Hexagonal La2Cl3I3 from first principles

The starting structure is a calculated one from the Open Quantum Materials Database.

How was it computed?
Our DFT code relaxed the cell in PBEsol, with our DFT code's soft PAW datasets, plane waves to 420 eV, Gaussian smearing of 0.02 eV. That geometry also served for the hybrid HSE06 (our DFT code). A copy was also relaxed with the machine-learned potential PET-MAD-S 1.6.

Computing times, on virtual CPUs of a shared AMD EPYC server
Method | k-points | One run
PBEsol (our DFT code) | 4×4×6 | 20 s on 1 CPU
r2SCAN (our DFT code) | 4×4×6 | 28 s on 1 CPU
DD-RSH-CAM (our DFT code) | 2×2×3 | 56 s on 1 CPU
HSE06 (our DFT code) | 2×2×4 | 60 s on 1 CPU
RPA@r2SCAN (VASP) | n/a | not given
PET-MAD-S 1.6 | n/a | under 1 s on 1 CPU
One run is the wall time to compute the 8-atom cell from scratch, at fixed geometry with those k-points, plus any analysis of its bands, orbitals and charges, which differs between methods. One run of DD-RSH-CAM (our DFT code) leaves out the run for its permittivity. Semilocal runs correct the energies, forces and stresses of HSE06 (our DFT code) for a coarse k-mesh, and a single run's time leaves them out. The RPA's time for a cell covers about twenty starts of its program, on the primitive cell and several k-meshes, which count as one run.

Spin-orbit coupling is left out of the properties listed below, though the crystal holds I. The formation energy's elemental references include the I2 molecule. The HSE06 k-mesh is coarse, which can put its gap about 0.05 eV off.

What does the calculation predict?
Property | PBEsol | HSE06 | PET-MAD-S 1.6
Band gap (eV) | 2.67 | 3.86 | n/a
Formation energy (eV/atom) | −2.131 | n/a | −2.375
Volume per atom (Å³) | 30.80 | n/a | 32.30
Mean static permittivity | 10.6 | n/a | n/a
Bulk modulus (GPa) | 32 | n/a | 31
Harmonic-mean electron mass (m_e) | 1.732 | 0.848 | n/a

In PBEsol the gap is direct; the valence edge is mainly I p and Cl p; the conduction edge is mainly La f and La d. In VASP, PBEsol gives a harmonic-mean electron mass of 1.428 m_e.

What is known of its stability?
At 0 K, PBEsol finds no imaginary vibration at the zone centre. The RPA's numerical error is about 5 meV per atom in a crystal with a clear gap and 15 in one without, or at times three times that, so it doesn't resolve smaller differences. In RPA@r2SCAN (VASP), at the PBEsol geometry and so with some strain energy, this crystal's formation energy from the elements is −2.281 eV/atom.

Where are the atoms?
data_La2Cl3I3
_symmetry_space_group_name_H-M 'P-6'
_symmetry_Int_Tables_number 174
_cell_length_a 7.997
_cell_length_b 7.997
_cell_length_c 4.448
_cell_angle_alpha 90
_cell_angle_beta 90
_cell_angle_gamma 120
loop_
_atom_site_label
_atom_site_fract_x
_atom_site_fract_y
_atom_site_fract_z
Cl1 0.4208 0.3213 0.5
I1 0.0798 0.3295 0
La1 0.6667 0.3333 0
La2 0 0 0.5